Crystal record: Sn5SeTe4 (C2/m)

Sn5SeTe4 was built from Pb5SeTe4 (C2/m; itself made from PbTe by substitution) by replacing Pb by Sn.

VASP relaxed the cell in PBE, with PBE PAW potentials (Se, Sn_d, Te), a 500 eV cutoff, Gaussian smearing of 0.1 eV. A copy was also relaxed with the machine-learned potential PET-OMat-S.

Computing times, on virtual CPUs of a shared server
Method | k-points | One run
PBE (VASP) | 7×7×7 | 2 min on 16 CPUs
rSCAN (VASP) | 7×7×7 | 5.2 min on 12 CPUs
PET-OMat-S | n/a | under 1 s on 1 CPU
One run is the wall time to compute the 10-atom cell from scratch, at fixed geometry with those k-points, plus any analysis of its bands, orbitals and charges, which differs between methods.

The crystal is monoclinic, C2/m (No. 12), with a = 14.859 Å, b = 4.483 Å, c = 10.973 Å, β = 119.5°. Its sites are Se 2c (0, 0, 1/2); Te 4i (0.1960, 0, 0.3044), 4i (0.3954, 0, 0.0953); Sn 4i (0.5936, 0, 0.4056), 2a (0, 0, 0), 4i (0.1957, 0, 0.7897).

Property | Method and value
Formation energy (eV/atom) | PBE gives −0.312, PET-OMat-S gives −0.321
Volume per atom (Å³) | PBE gives 31.82, PET-OMat-S gives 31.80
Bulk modulus (GPa) | PET-OMat-S gives 40

It has no band gap in PBE.

At 0 K, PET-OMat-S finds it unstable, with imaginary vibration at the zone centre (down to 35i cm⁻¹).